Relaxed structures: Hf2SnSiO8

Biaxial strain was applied to Hf2SnSiO8 in the (001) plane. Positive strain is tensile. The atoms and the rest of the lattice relaxed, so that the only stress is the imposed one.

Hf2SnSiO8 (I-4m2), +1% biaxial strain in the (001) plane, relaxed in LDA (VASP):
{"group": "I-4m2", "cell": {"a": 6.698, "c": 6.283}, "sites": [["Hf", "2a", 0, 0, 0], ["Hf", "2c", 0, 0.5, 0.25], ["O", "8i", 0, 0.1949, 0.2784], ["O", "8i", 0, 0.3185, 0.9268], ["Si", "2d", 0, 0.5, 0.75], ["Sn", "2b", 0, 0, 0.5]]}

Hf2SnSiO8 (I-4m2), +2% biaxial strain in the (001) plane, relaxed in LDA (VASP) (doubtful):
{"group": "I-4m2", "cell": {"a": 6.764, "c": 6.246}, "sites": [["Hf", "2a", 0, 0, 0], ["Hf", "2c", 0, 0.5, 0.25], ["O", "8i", 0, 0.195, 0.2781], ["O", "8i", 0, 0.3194, 0.9271], ["Si", "2d", 0, 0.5, 0.75], ["Sn", "2b", 0, 0, 0.5]]}

Hf2SnSiO8 (I-4m2), +3% biaxial strain in the (001) plane, relaxed in LDA (VASP):
{"group": "I-4m2", "cell": {"a": 6.83, "c": 6.21}, "sites": [["Hf", "2a", 0, 0, 0], ["Hf", "2c", 0, 0.5, 0.25], ["O", "8i", 0, 0.1949, 0.2778], ["O", "8i", 0, 0.3204, 0.9276], ["Si", "2d", 0, 0.5, 0.75], ["Sn", "2b", 0, 0, 0.5]]}

Hf2SnSiO8 (I-4m2), +3% biaxial strain in the (001) plane, other dimensions held, relaxed in LDA (VASP):
{"group": "I-4m2", "cell": {"a": 6.83, "c": 6.323}, "sites": [["Hf", "2a", 0, 0, 0], ["Hf", "2c", 0, 0.5, 0.25], ["O", "8i", 0, 0.1941, 0.2778], ["O", "8i", 0, 0.3206, 0.9272], ["Si", "2d", 0, 0.5, 0.75], ["Sn", "2b", 0, 0, 0.5]]}
